Computed properties of PdCoNiRhO6 (R3)

PdCoNiRhO6 was modelled from PdCo2RhO6 (R3) by rearranging the Co and Rh atoms into a pattern of space group R3, then replacing 50% of the Co by Ni in an ordered pattern.

How was it computed?
r2SCAN: meta-GGA DFT (VASP), gave the structure
HSE06: hybrid DFT (VASP), at the r2SCAN geometry

Computing times, on virtual CPUs of a shared Intel Xeon server
Method | k-points | One run
r2SCAN (VASP) | 8×8×8 | 6.7 min on 16 CPUs
HSE06 (VASP) | 4×4×4 | 28 min on 16 CPUs
One run is the wall time to compute the 10-atom cell from scratch, at fixed geometry with those k-points, plus any analysis of its bands, orbitals and charges, which differs between methods.

The spins were started parallel, and another order may lie lower.

Where are the atoms?
data_PdCoNiRhO6
_symmetry_space_group_name_H-M 'R3'
_symmetry_Int_Tables_number 146
_cell_length_a 5.007
_cell_length_b 5.007
_cell_length_c 13.655
_cell_angle_alpha 90
_cell_angle_beta 90
_cell_angle_gamma 120
loop_
_atom_site_label
_atom_site_fract_x
_atom_site_fract_y
_atom_site_fract_z
O1 0.3458 0.3184 0.2436
O2 0.0429 0.3712 0.0709
Rh1 0 0 0.003
Ni1 0 0 0.5116
Co1 0 0 0.3114
Pd1 0 0 0.8049

What is known of its stability?
At 0 K, the machine-learned potential PET-OMat-S finds no imaginary vibration in a supercell of 80 atoms. Its r2SCAN energy of mixing from PdCo2RhO6 and PdNi2RhO6 in the R3 structure is −21 meV/atom.

What does the calculation predict?
Property | r2SCAN | HSE06
Band gap (eV) | 0.27 | 1.35
Formation energy (eV/atom) | −0.981 | n/a
Spin moment per atom (μB) | 0.20 | 0.20
Volume per atom (Å³) | 9.88 | n/a

The r2SCAN gap is so narrow that the bands may be crossed or inverted. In GPAW, PBEsol gives a formation energy of −0.729 eV/atom (while in VASP it gives −0.814 eV/atom). r2SCAN in the program GPAW has no result, as it didn't converge within the allowed steps. PBEsol+DMFT in the program w2dynamics has no result, as it moved more charge than its fixed density allows.